Monoclinic Ir5NiSi6 from first principles

This crystal was derived from Co5NiSi6 (C2/m; itself made from CoSi by substitution) by replacing Co by Ir.

We optimised the atoms and lattice with plane-wave PBEsol in VASP, keeping the symmetry. For comparison we relaxed it with the machine-learned potential MACE-MPA-0.

Computing times, on virtual CPUs of a shared Intel Xeon server
Method | k-points | One run
PBEsol (VASP) | 8×8×8 | 3.5 min on 4 CPUs
r2SCAN (VASP) | 8×8×8 | 7.9 min on 8 CPUs
MACE-MPA-0 | n/a | under 1 s on 1 CPU
One run is the wall time to compute the 12-atom cell from scratch, at fixed geometry with those k-points, plus any analysis of its bands, orbitals and charges, which differs between methods.

The cell's proportions changed by 45% as it relaxed. A machine-learned potential finds that this structure, once disturbed, distorts and gains at least 44 meV per atom. The properties listed below are for a state with no moment on Ni. The density of states is a broadened average over interpolated bands, and can be 20% or more from the value at the Fermi level itself.

data_Ir5NiSi6
_symmetry_space_group_name_H-M 'C2/m'
_symmetry_Int_Tables_number 12
_cell_length_a 13.145
_cell_length_b 3.864
_cell_length_c 6.634
_cell_angle_alpha 90
_cell_angle_beta 107.94
_cell_angle_gamma 90
loop_
_atom_site_label
_atom_site_fract_x
_atom_site_fract_y
_atom_site_fract_z
Si1 0.9083 0 0.0176
Si2 0.743 0 0.1734
Si3 0.5819 0 0.3826
Ir1 0.1924 0 0.353
Ir2 0.3732 0 0.2121
Ir3 0 0 0.5
Ni1 0 0.5 0

Method | Formation energy (eV/atom) | Volume per atom (Å³) | Bulk modulus (GPa) | Density of states within 0.4 eV of E_F (states/eV per atom)
PBEsol | −0.510 | 13.36 | n/a | 0.24
MACE-MPA-0 | −0.413 | 13.68 | 208 | n/a

It has no band gap in PBEsol.

At 0 K, MACE-MPA-0 finds it unstable, with imaginary vibration in a supercell of 24 atoms (down to 41i cm⁻¹).